Magnetic moments of MnSO4 (Cmcm)

The starting structure is Materials Project mp-22554.

VASP relaxed the atoms and the lattice in PBE+U, with PBE PAW potentials (O, S, Mn_pv), a 520 eV cutoff, Gaussian smearing of 0.05 eV, U = 3.9 eV on Mn d and 5×3×3 k-points along the computed cell's own vectors. r2SCAN was run once at that geometry, with no U, from the same starting spins. The spins are collinear and spin–orbit coupling is left out, so no moment has an orbital part. An atom's moment is the part within a sphere round it, so the atoms' moments needn't add up to the cell's. In a test, such moments on V to Ni lay typically 0.2 to 0.4 μB from measured ordered moments. In a test, a search of spin orders like the one below ended with antiparallel spins for three in four known antiferromagnets, and with parallel ones for seven in eight ferromagnets.

Computing times, on virtual CPUs of a shared Intel Xeon server
Method | k-points | Work | Runs | Total CPU time
PBE+U (VASP) | 5×3×3 | 1 cell of 24 atoms, relaxed | 8 | 88 min
r2SCAN (VASP) | 5×3×3 | 1 cell of 24 atoms, fixed geometry | 1 | 37 min
A total includes any relaxation, mostly from another method's geometry, and further runs for band edges, spin states, other properties or references, whose cells and meshes can differ.

The PBE+U formation energy is against the pure elements, each relaxed by the same method but with no U on Mn. It includes the fitted corrections of Wang et al. (2021) that the Materials Project uses: −0.687 eV for each O and −1.668 eV for each Mn. In a test on known compounds, such values lay typically 0.05 eV per atom from measured enthalpies, and over 0.18 in one case of ten. It doesn't show whether the crystal is stable against other compounds.

The crystal is orthorhombic (Cmcm). Its 24-atom cell in POSCAR format:
MnSO4
1.0
-2.6587 4.1082 0
0 0 -6.9562
-7.976 -4.1082 0
O S Mn
16 4 4
Direct
0.9287 0.75 0.8442
0.5713 0.25 0.6558
0.802 0.25 0.8864
0.698 0.75 0.6136
0.1223 0.5732 0.6259
0.3777 0.0732 0.8741
0.3777 0.4268 0.8741
0.1223 0.9268 0.6259
0.4287 0.75 0.3442
0.0713 0.25 0.1558
0.302 0.25 0.3864
0.198 0.75 0.1136
0.6223 0.5732 0.1259
0.8777 0.0732 0.3741
0.8777 0.4268 0.3741
0.6223 0.9268 0.1259
0.525 0.25 0.825
0.975 0.75 0.675
0.025 0.25 0.325
0.475 0.75 0.175
0 0 0
0 0.5 0
0.5 0 0.5
0.5 0.5 0.5

Spin moments in μB, in the same order of atoms:
PBE+U: 0.02 −0.02 0.02 −0.02 −0.01 0.01 0.01 −0.01 −0.02 0.02 −0.02 0.02 0.01 −0.01 −0.01 0.01 0.01 −0.01 −0.01 0.01 4.66 4.66 −4.66 −4.66
r2SCAN: 0.03 −0.03 0.04 −0.04 −0.02 0.02 0.02 −0.02 −0.03 0.03 −0.04 0.04 0.02 −0.02 −0.02 0.02 0.01 −0.01 −0.01 0.01 4.61 4.61 −4.61 −4.61

Property | Method and value
Net spin moment of the 24-atom cell | PBE+U gives 0.00 μB, r2SCAN gives 0.00 μB
Formation energy | PBE+U gives −2.045 eV/atom
Volume | PBE+U gives 12.66 Å³ per atom

In PBE+U the state given has antiparallel spins that cancel, and a gap at the computed k-points. Its spins started with sizes of 5 μB on Mn. The cell was doubled to hold this order. The crystal was first relaxed from a start with parallel spins, and two other patterns of signs were then tried at that geometry. The lower lay 3 meV per atom of Mn below the first state, so it was relaxed in its turn and is the one given. The first had parallel spins, with a net moment of 20.00 μB for this cell. So small a difference leaves the true order open. The relaxation kept the symmetry of the atoms and their starting spins. Any distortions of under 0.02 Å were then averaged out.

The measured lattice constant a is 5.267 Å (Crystallography Open Database entry 1538523, 1958), while PBE+U gives 5.317 Å. The measured lattice constant b is 8.046 Å (Crystallography Open Database entry 1538523, 1958), while PBE+U gives 8.216 Å. The measured lattice constant c is 6.848 Å (Crystallography Open Database entry 1538523, 1958), while PBE+U gives 6.956 Å. The measured ordered moment of Mn is 4.8 μB at 4 K (Will et al., 1965; it includes the orbital moment), while PBE+U gives 4.67 μB. The measured formation enthalpy is −1.841 eV/atom at 298 K (quoted by DeKock, 1982; it is an enthalpy at finite temperature), while PBE+U gives −2.045 eV/atom.